Relaxed structures: TiW2

In TiW2, every W atom was replaced by Nb or Mo. Each began in the structure of TiW2, and the atoms and the lattice relaxed within its symmetry.

TiW2 (P-3m1), relaxed in LDA (VASP):
{"group": "P-3m1", "cell": {"a": 4.399, "c": 2.729}, "sites": [["Ti", "1a", 0, 0, 0], ["W", "2d", "1/3", "2/3", 0.6533]]}

TiNb2 (P-3m1), relaxed in PBEsol (our DFT code):
{"group": "P-3m1", "cell": {"a": 4.585, "c": 2.826}, "sites": [["Nb", "2d", "1/3", "2/3", 0.6336], ["Ti", "1a", 0, 0, 0]]}

TiNb2 (P-3m1), relaxed in LDA (VASP):
{"group": "P-3m1", "cell": {"a": 4.555, "c": 2.82}, "sites": [["Nb", "2d", "1/3", "2/3", 0.6357], ["Ti", "1a", 0, 0, 0]]}

TiNb2 (P-3m1), relaxed in PBE (CP2K):
{"group": "P-3m1", "cell": {"a": 4.649, "c": 2.867}, "sites": [["Nb", "2d", "1/3", "2/3", 0.6336], ["Ti", "1a", 0, 0, 0]]}

TiMo2 (P-3m1), relaxed in PBEsol (our DFT code):
{"group": "P-3m1", "cell": {"a": 4.381, "c": 2.767}, "sites": [["Mo", "2d", "1/3", "2/3", 0.6513], ["Ti", "1a", 0, 0, 0]]}

TiMo2 (P-3m1), relaxed in LDA (VASP):
{"group": "P-3m1", "cell": {"a": 4.346, "c": 2.752}, "sites": [["Mo", "2d", "1/3", "2/3", 0.6535], ["Ti", "1a", 0, 0, 0]]}

TiNb2 (P-3m1), held on the lattice of TiW2, relaxed in PBEsol (our DFT code):
{"group": "P-3m1", "cell": {"a": 4.437, "c": 2.744}, "sites": [["Nb", "2d", "1/3", "2/3", 0.6361], ["Ti", "1a", 0, 0, 0]]}

TiNb2 (P-3m1), held on the lattice of TiW2, relaxed in LDA (VASP):
{"group": "P-3m1", "cell": {"a": 4.399, "c": 2.729}, "sites": [["Nb", "2d", "1/3", "2/3", 0.6398], ["Ti", "1a", 0, 0, 0]]}

TiNb2 (P-3m1), held on the lattice of TiW2, relaxed in PBE (CP2K):
{"group": "P-3m1", "cell": {"a": 4.483, "c": 2.765}, "sites": [["Nb", "2d", "1/3", "2/3", 0.6362], ["Ti", "1a", 0, 0, 0]]}
